Relaxed structures: ScFeSi

Films of ScFeSi with (100) faces were cut to different thicknesses. Each has the bulk's composition, and bare surfaces. Indices refer to the conventional cell of the ordered crystal (P4/nmm). The in-plane lattice was held at the bulk's, and all atoms relaxed.

The (100) surface of ScFeSi (P4/nmm), 5.8 Å film, relaxed in PBEsol:
9
Lattice="3.8865 0 0 0 6.0041 0 0 0 16.8864" pbc="T T F"
Si 1.943 4.86 6.442
Sc 1.943 1.738 6.487
Fe 0 5.982 6.61
Fe 1.943 0.069 8.443
Si 0 1.302 8.443
Sc 0 4.156 8.443
Fe 0 5.982 10.277
Sc 1.943 1.738 10.399
Si 1.943 4.86 10.445

The (100) surface of ScFeSi (P4/nmm), 5.8 Å film, relaxed in r2SCAN:
9
Lattice="3.9346 0 0 0 5.9784 0 0 0 16.8864" pbc="T T F"
Si 1.967 4.865 6.402
Sc 1.967 1.722 6.48
Fe 0 5.948 6.577
Fe 1.967 0.055 8.443
Si 0 1.255 8.443
Sc 0 4.177 8.443
Fe 0 5.948 10.309
Sc 1.967 1.722 10.407
Si 1.967 4.865 10.485

The (100) surface of ScFeSi (P4/nmm), 7.8 Å film, spin-polarized, relaxed in PBEsol:
12
Lattice="3.8865 0 0 0 6.0041 0 0 0 18.8296" pbc="T T F"
Sc 1.943 1.72 6.543
Si 1.943 4.809 6.457
Fe 0 5.925 6.594
Sc 0 4.11 8.402
Fe 1.943 0.014 8.459
Si 0 1.229 8.462
Sc 1.943 1.894 10.428
Si 1.943 4.775 10.368
Fe 0 5.99 10.371
Fe 1.943 0.079 12.235
Sc 0 4.284 12.286
Si 0 1.195 12.373

The (100) surface of ScFeSi (P4/nmm), 7.8 Å film, spin-polarized, relaxed in r2SCAN (doubtful):
12
Lattice="3.9346 0 0 0 5.9784 0 0 0 18.8296" pbc="T T F"
Si 1.967 4.689 6.423
Sc 1.967 1.819 6.513
Fe 0 5.86 6.511
Si 0 1.281 8.391
Sc 0 4.054 8.441
Fe 1.967 5.958 8.481
Fe 0 0.02 10.348
Sc 1.967 1.925 10.389
Si 1.967 4.697 10.439
Fe 1.967 0.118 12.319
Sc 0 4.16 12.316
Si 0 1.29 12.407

The (100) surface of ScFeSi (P4/nmm), 9.7 Å film, spin-polarized, relaxed in PBEsol:
15
Lattice="3.8865 0 0 0 6.0041 0 0 0 20.7728" pbc="T T F"
Si 1.943 4.823 6.45
Sc 1.943 1.751 6.544
Fe 0 5.936 6.59
Sc 0 4.152 8.419
Fe 1.943 0.04 8.454
Si 0 1.251 8.454
Fe 0 0.043 10.386
Sc 1.943 1.922 10.386
Si 1.943 4.824 10.386
Fe 1.943 0.04 12.318
Si 0 1.251 12.318
Sc 0 4.152 12.354
Sc 1.943 1.751 14.229
Fe 0 5.936 14.183
Si 1.943 4.823 14.323

The (100) surface of ScFeSi (P4/nmm), 9.7 Å film, spin-polarized, relaxed in r2SCAN (doubtful):
15
Lattice="3.9346 0 0 0 5.9784 0 0 0 20.7728" pbc="T T F"
Si 1.967 4.696 6.417
Fe 0 5.885 6.44
Sc 1.967 1.862 6.52
Fe 1.967 0.027 8.375
Si 0 1.263 8.4
Sc 0 4.121 8.439
Fe 0 0.073 10.386
Sc 1.967 1.904 10.386
Si 1.967 4.826 10.386
Sc 0 4.121 12.334
Fe 1.967 0.027 12.398
Si 0 1.263 12.373
Sc 1.967 1.862 14.253
Fe 0 5.885 14.333
Si 1.967 4.696 14.356

The (100) surface of ScFeSi (P4/nmm), 11.7 Å film, spin-polarized, relaxed in PBEsol:
18
Lattice="3.8865 0 0 0 6.0041 0 0 0 22.7159" pbc="T T F"
Si 1.943 4.772 6.462
Sc 1.943 1.73 6.562
Fe 0 5.895 6.606
Fe 1.943 0.007 8.444
Sc 0 4.106 8.435
Si 0 1.226 8.461
Fe 0 0.006 10.386
Sc 1.943 1.877 10.39
Si 1.943 4.799 10.386
Si 0 1.205 12.33
Sc 0 4.127 12.326
Fe 1.943 5.998 12.33
Sc 1.943 1.898 14.281
Si 1.943 4.778 14.255
Fe 0 5.997 14.272
Fe 1.943 0.11 16.11
Sc 0 4.274 16.154
Si 0 1.232 16.254

The (100) surface of ScFeSi (P4/nmm), 11.7 Å film, spin-polarized, relaxed in r2SCAN (doubtful):
18
Lattice="3.9346 0 0 0 5.9784 0 0 0 22.7159" pbc="T T F"
Si 1.967 4.649 6.41
Fe 0 5.842 6.443
Sc 1.967 1.831 6.524
Si 0 1.221 8.394
Sc 0 4.073 8.438
Fe 1.967 5.955 8.362
Fe 0 0.01 10.361
Sc 1.967 1.827 10.394
Si 1.967 4.791 10.376
Si 0 1.187 12.34
Sc 0 4.151 12.322
Fe 1.967 5.969 12.355
Sc 1.967 1.905 14.278
Si 1.967 4.757 14.322
Fe 0 0.023 14.354
Sc 0 4.147 16.192
Fe 1.967 0.136 16.273
Si 0 1.329 16.306
